Relaxed structures: SnS

Films of SnS with (010) faces were cut to different thicknesses. Each has the bulk's composition, and bare surfaces. The in-plane lattice was held at the bulk's, and all atoms relaxed.

The (010) surface of SnS (Pnma), 4.0 Å film, relaxed in PBE (Quantum ESPRESSO):
8
Lattice="4.4275 0 0 0 11.4891 0 0 0 15.0132" pbc="T T F"
S 2.214 1.716 6.579
S 0 7.461 6.579
Sn 2.213 4.265 6.886
Sn 0 10.01 6.886
Sn 0 1.48 8.127
Sn 2.214 7.224 8.127
S 0 4.028 8.434
S 2.214 9.773 8.434
